Relaxed structures: BaCaTi2O6

Hydrostatic pressure was applied to BaCaTi2O6. The atoms and the lattice relaxed at each pressure.

BaCaTi2O6 (P4/mmm), at 4 GPa, relaxed in r2SCAN (VASP):
{"group": "P4/mmm", "cell": {"a": 3.904, "c": 7.793}, "sites": [["Ba", "1d", 0.5, 0.5, 0.5], ["Ca", "1c", 0.5, 0.5, 0], ["O", "1a", 0, 0, 0], ["O", "1b", 0, 0, 0.5], ["O", "4i", 0, 0.5, 0.2362], ["Ti", "2g", 0, 0, 0.2422]]}

BaCaTi2O6 (P4/mmm), at 4 GPa, relaxed in PBE (VASP):
{"group": "P4/mmm", "cell": {"a": 3.927, "c": 7.837}, "sites": [["Ba", "1d", 0.5, 0.5, 0.5], ["Ca", "1c", 0.5, 0.5, 0], ["O", "1a", 0, 0, 0], ["O", "1b", 0, 0, 0.5], ["O", "4i", 0, 0.5, 0.2367], ["Ti", "2g", 0, 0, 0.2424]]}

BaCaTi2O6 (P4/mmm), at 8 GPa, relaxed in r2SCAN (VASP):
{"group": "P4/mmm", "cell": {"a": 3.88, "c": 7.742}, "sites": [["Ba", "1d", 0.5, 0.5, 0.5], ["Ca", "1c", 0.5, 0.5, 0], ["O", "1a", 0, 0, 0], ["O", "1b", 0, 0, 0.5], ["O", "4i", 0, 0.5, 0.2361], ["Ti", "2g", 0, 0, 0.2424]]}

BaCaTi2O6 (P4/mmm), at 8 GPa, relaxed in PBE (VASP):
{"group": "P4/mmm", "cell": {"a": 3.9, "c": 7.782}, "sites": [["Ba", "1d", 0.5, 0.5, 0.5], ["Ca", "1c", 0.5, 0.5, 0], ["O", "1a", 0, 0, 0], ["O", "1b", 0, 0, 0.5], ["O", "4i", 0, 0.5, 0.2366], ["Ti", "2g", 0, 0, 0.2427]]}

BaCaTi2O6 (P4/mmm), at 12 GPa, relaxed in r2SCAN (VASP):
{"group": "P4/mmm", "cell": {"a": 3.857, "c": 7.696}, "sites": [["Ba", "1d", 0.5, 0.5, 0.5], ["Ca", "1c", 0.5, 0.5, 0], ["O", "1a", 0, 0, 0], ["O", "1b", 0, 0, 0.5], ["O", "4i", 0, 0.5, 0.236], ["Ti", "2g", 0, 0, 0.2427]]}

BaCaTi2O6 (P4/mmm), at 12 GPa, relaxed in PBE (VASP):
{"group": "P4/mmm", "cell": {"a": 3.876, "c": 7.732}, "sites": [["Ba", "1d", 0.5, 0.5, 0.5], ["Ca", "1c", 0.5, 0.5, 0], ["O", "1a", 0, 0, 0], ["O", "1b", 0, 0, 0.5], ["O", "4i", 0, 0.5, 0.2365], ["Ti", "2g", 0, 0, 0.2429]]}
